Relaxed structures: Ba2SrTi3O9

One point defect at a time was put into Ba2SrTi3O9: O vacancy (site 1 of 6); O vacancy (site 5 of 6); Ba vacancy. The perfect cell has 30 atoms. Its lattice was held, and the atoms relaxed.

A neutral O vacancy (site 1 of 6) in Ba2SrTi3O9 (Pmm2), 30-atom cell, spin-polarized, relaxed in PBE:
29
Lattice="-3.9641 0 -4.135 3.9641 0 -4.135 0 -11.8925 0" pbc="T T T"
O 0.007 -10.014 -6.421
O -0.001 -5.946 -6.425
O 0.008 -1.897 -6.397
Ti -0.11 -1.936 -4.556
Ti 0.016 -9.96 -4.537
Ti 0.002 -5.979 -4.531
O -1.982 -10.133 -4.418
O 1.982 -9.874 -4.402
O -0.065 -7.96 -4.419
O 1.982 -5.985 -4.413
O -1.982 -5.872 -4.418
O 0.081 -3.875 -4.403
O 0.231 -0.056 -4.363
O 3.733 -0.056 -4.363
O -1.982 -1.833 -4.322
Sr 1.982 -11.784 -2.458
Sr -1.982 -11.816 -2.421
Ba -1.982 -7.96 -2.415
Ba 1.982 -7.953 -2.412
Ba -1.982 -4.001 -2.413
Ba 1.982 -4.01 -2.417
O -0.007 -10.014 -2.286
O 0.001 -5.946 -2.29
O -0.008 -1.897 -2.262
Ti -0.016 -9.96 -0.402
Ti -0.002 -5.979 -0.396
Ti 0.11 -1.936 -0.421
O 0.065 -7.96 -0.284
O -0.081 -3.875 -0.267

A neutral O vacancy (site 5 of 6) in Ba2SrTi3O9 (Pmm2), 30-atom cell, spin-polarized, relaxed in PBE:
{"group": "Amm2", "cell": {"a": 11.892, "b": 7.928, "c": 8.27}, "sites": [["Ba", "4c", 0.326, 0, 0.5418], ["Ba", "4c", 0.3269, 0, 0.0419], ["O", "2b", 0.5, 0, 0.2754], ["O", "4c", 0.157, 0, 0.7798], ["O", "4c", 0.1702, 0, 0.2808], ["O", "4d", 0, 0.24, 0.2768], ["O", "4e", 0.5, 0.2482, 0.0241], ["O", "8f", 0.1598, 0.2499, 0.0249], ["O", "8f", 0.3365, 0.2364, 0.7824], ["Sr", "2a", 0, 0, 0.0522], ["Sr", "2a", 0, 0, 0.5511], ["Ti", "4e", 0.5, 0.2361, 0.3008], ["Ti", "8f", 0.1613, 0.2495, 0.8]]}

A neutral Ba vacancy in Ba2SrTi3O9 (Pmm2), 30-atom cell, spin-polarized, relaxed in PBE:
29
Lattice="-3.9641 0 -4.135 3.9641 0 -4.135 0 -11.8925 0" pbc="T T T"
O -0.04 -10.035 -6.387
O -0.039 -5.923 -6.382
O 0.015 -1.876 -6.384
Ti 0.007 -9.907 -4.592
Ti 0.009 -6.07 -4.583
Ti 0.003 -1.946 -4.564
O -1.982 -10.004 -4.423
O 1.982 -10.019 -4.362
O -0.007 -7.954 -4.415
O -1.982 -5.916 -4.423
O 1.982 -5.908 -4.357
O -0.003 -3.892 -4.393
O -1.982 -1.892 -4.386
O 1.982 -1.89 -4.351
O -0.008 -11.88 -4.328
Sr 1.982 -11.886 -2.459
Sr -1.982 -11.787 -2.479
Ba 1.982 -7.97 -2.433
Ba -1.982 -4.031 -2.419
Ba 1.982 -3.949 -2.409
O 0.04 -10.035 -2.252
O 0.039 -5.923 -2.247
O -0.015 -1.876 -2.249
Ti -0.007 -9.907 -0.456
Ti -0.009 -6.07 -0.448
Ti -0.003 -1.946 -0.429
O 0.007 -7.954 -0.28
O 0.003 -3.892 -0.258
O 0.008 -11.88 -0.193
